Relaxed structures: TiTaC

Films of TiTaC with (110) faces were cut to different thicknesses. Each has the bulk's composition, and bare surfaces. Indices refer to the conventional cell of the ordered crystal (Imma). On the cubic axes of the simpler crystal in which Ti and Ta aren't told apart, (110) is of the type {100}. The in-plane lattice was held at the bulk's, and all atoms relaxed.

The (110) surface of TiTaC (Imma), 4.3 Å film, relaxed in PBEsol:
12
Lattice="6.0366 -0.0036 0 -0.218 6.0327 0 0 0 15.2642" pbc="T T F"
C 1.436 1.52 6.4
C 4.451 1.529 6.389
Ti 2.954 0.073 6.633
Ti -0.075 2.981 6.621
Ta 5.97 0.073 6.702
Ta 2.926 2.979 6.656
Ti 1.5 1.476 8.631
Ta 4.406 1.551 8.609
Ta 1.394 4.49 8.562
Ti 4.296 4.585 8.643
C 3 0.01 8.864
C 2.902 3.024 8.875

The (110) surface of TiTaC (Imma), 6.5 Å film, relaxed in PBEsol:
18
Lattice="6.0366 -0.0036 0 -0.218 6.0327 0 0 0 17.4365" pbc="T T F"
C 1.427 1.527 6.433
C 4.459 1.537 6.443
Ti 2.963 0.087 6.64
Ti -0.081 2.988 6.633
Ta 5.975 0.068 6.734
Ta 2.924 2.971 6.659
C 2.997 0.018 8.718
Ti 1.457 1.471 8.705
Ta 4.479 1.541 8.743
C 2.888 3.035 8.718
Ta 1.298 4.528 8.694
Ti 4.32 4.598 8.731
Ta -0.198 6.001 10.702
Ta 2.853 3.099 10.777
Ti 5.858 3.081 10.804
Ti 2.814 5.982 10.796
C 1.318 4.532 10.994
C 4.35 4.542 11.004

The (110) surface of TiTaC (Imma), 8.7 Å film, relaxed in PBEsol:
24
Lattice="6.0366 -0.0036 0 -0.218 6.0327 0 0 0 19.6089" pbc="T T F"
C 1.43 1.527 6.422
C 4.445 1.543 6.435
Ti 2.963 0.095 6.635
Ti -0.087 2.998 6.643
Ta 5.972 0.073 6.747
Ta 2.916 2.975 6.65
C 2.999 0.027 8.742
Ti 1.432 1.465 8.672
Ta 4.483 1.558 8.709
C 2.88 3.019 8.744
Ta 1.333 4.517 8.729
Ti 4.294 4.587 8.755
Ta 0 0.063 10.9
Ti 5.834 3.039 10.937
Ta 2.852 3.052 10.88
C 1.299 4.544 10.865
C 4.342 4.554 10.867
Ti 2.815 6.014 10.853
Ta 4.5 1.494 12.862
Ti 1.383 1.578 12.966
Ti 4.411 4.521 12.973
Ta 1.254 4.58 12.959
C 6.023 0.02 13.174
C 5.896 3.039 13.187
